Relaxed structures: ZnAl

One point defect at a time was put into ZnAl: Al vacancy; Zn-on-Al antisite; Al-on-Zn antisite. The perfect cell has 50 atoms. Its lattice was held, and the atoms relaxed.

A neutral Al vacancy in ZnAl (R-3m), 50-atom cell, relaxed in PBE (GPAW):
{"group": "R-3m", "cell": {"a": 14.343, "c": 13.34}, "sites": [["Al", "18f", 0, 0.1974, 0], ["Al", "18f", 0, 0.3996, 0], ["Al", "18h", 0.0669, 0.1339, 0.3322], ["Al", "18h", 0.0679, 0.5339, 0.3347], ["Zn", "3b", 0, 0, 0.5], ["Zn", "18g", 0, 0.1993, 0.5], ["Zn", "18g", 0, 0.3995, 0.5], ["Zn", "18h", 0.0644, 0.1288, 0.8384], ["Zn", "18h", 0.0653, 0.5326, 0.8328]]}

A neutral Zn-on-Al antisite in ZnAl (R-3m), 50-atom cell, relaxed in PBE (GPAW):
{"group": "R-3m", "cell": {"a": 14.343, "c": 13.34}, "sites": [["Al", "18f", 0, 0.1994, 0], ["Al", "18f", 0, 0.4003, 0], ["Al", "18h", 0.0666, 0.1332, 0.3327], ["Al", "18h", 0.0668, 0.5334, 0.3336], ["Zn", "3a", 0, 0, 0], ["Zn", "3b", 0, 0, 0.5], ["Zn", "18g", 0, 0.1997, 0.5], ["Zn", "18g", 0, 0.3998, 0.5], ["Zn", "18h", 0.0661, 0.533, 0.8333], ["Zn", "18h", 0.0665, 0.133, 0.834]]}

A neutral Al-on-Zn antisite in ZnAl (R-3m), 50-atom cell, relaxed in PBE (GPAW):
{"group": "R-3m", "cell": {"a": 14.343, "c": 13.34}, "sites": [["Al", "3a", 0, 0, 0], ["Al", "3b", 0, 0, 0.5], ["Al", "18f", 0, 0.2002, 0], ["Al", "18f", 0, 0.4001, 0], ["Al", "18h", 0.067, 0.134, 0.3313], ["Al", "18h", 0.0671, 0.5335, 0.3337], ["Zn", "18g", 0, 0.1992, 0.5], ["Zn", "18g", 0, 0.3996, 0.5], ["Zn", "18h", 0.0655, 0.5328, 0.8328], ["Zn", "18h", 0.0667, 0.1334, 0.8342]]}
